Computed properties of PdCuIn2 (P-6m2)

The starting structure is that of Cu (P6_3/mmc), with 1/2 of the Cu replaced by In and 1/4 of the Cu replaced by Pd in one ordered arrangement.

Method
r2SCAN: meta-GGA DFT (our DFT code), gave the structure
HSE06: hybrid DFT (our DFT code), relaxed for itself
PBEsol: plane-wave DFT (our DFT code), relaxed for itself

Computing times, on virtual CPUs of a shared AMD EPYC server
Method | k-points | One run
r2SCAN (our DFT code) | 14×14×5 | 40 s on 1 CPU
r2SCAN (VASP) | 14×14×5 | not given
PBEsol (our DFT code) | 14×14×5 | 26 s on 1 CPU
r2SCAN (our DFT code, second run) | 14×14×5 | 71 s on 1 CPU
HISS (our DFT code) | 11×11×4 | 42 s on 4 CPUs
HSE06 (our DFT code) | 11×11×4 | 38 s on 4 CPUs
RPA@r2SCAN (VASP) | n/a | not given
One run is the wall time to compute the 4-atom cell from scratch, at fixed geometry with those k-points, plus any analysis of its bands, orbitals and charges, which differs between methods. The RPA's time for a cell covers about twenty starts of its program, on the primitive cell and several k-meshes, which count as one run.

A machine-learned potential finds that this structure, once disturbed, distorts and gains at least 30 meV per atom. The Fermi velocity is from interpolated bands, which at times puts it 10 to 20% too low. HSE06 tends to make a metal's bands too wide and its moments too large, so a GGA is often nearer to measurement. The density of states is a broadened average over interpolated bands, and can be 20% or more from the value at the Fermi level itself.

Properties
Property | Method and value
Formation energy (eV/atom) | r2SCAN gives −0.116, HSE06 gives −0.218, PBEsol gives −0.095
Volume per atom (Å³) | r2SCAN gives 18.00, HSE06 gives 18.37, PBEsol gives 17.55
Density of states at E_F (states/eV per atom) | r2SCAN gives 0.43, HSE06 gives 0.35, PBEsol gives 0.45
Highest phonon at Γ (cm⁻¹) | PBEsol gives 193
Mean Fermi velocity (10⁵ m/s) | r2SCAN gives 6.9, HSE06 gives 8.8, PBEsol gives 6.6

It has no band gap in r2SCAN. It has none in HISS or HSE06 either. With 19×19×6 k-points in place of 14×14×5, r2SCAN gives a mean Fermi velocity of 8.0 × 10⁵ m/s.

Stability
At 0 K, PBEsol finds no imaginary vibration at the zone centre, though the machine-learned potential PET-OMat-S finds it unstable, with imaginary vibration in a supercell of 64 atoms (down to 64i cm⁻¹). The RPA's numerical error is about 5 meV per atom in a crystal with a clear gap and 15 in one without, or at times three times that, so it doesn't resolve smaller differences. In RPA@r2SCAN (VASP), at the r2SCAN geometry, this crystal's formation energy from the elements is −0.146 eV/atom.

Structure
The crystal is hexagonal (P-6m2). Its primitive cell in extended XYZ format, in Å:
4
Lattice="3.1516 0 0 -1.5758 2.7294 0 0 0 8.3714" pbc="T T T"
Cu 0 1.82 4.186
Pd 0 0 0
In 1.576 0.91 6.257
In 1.576 0.91 2.114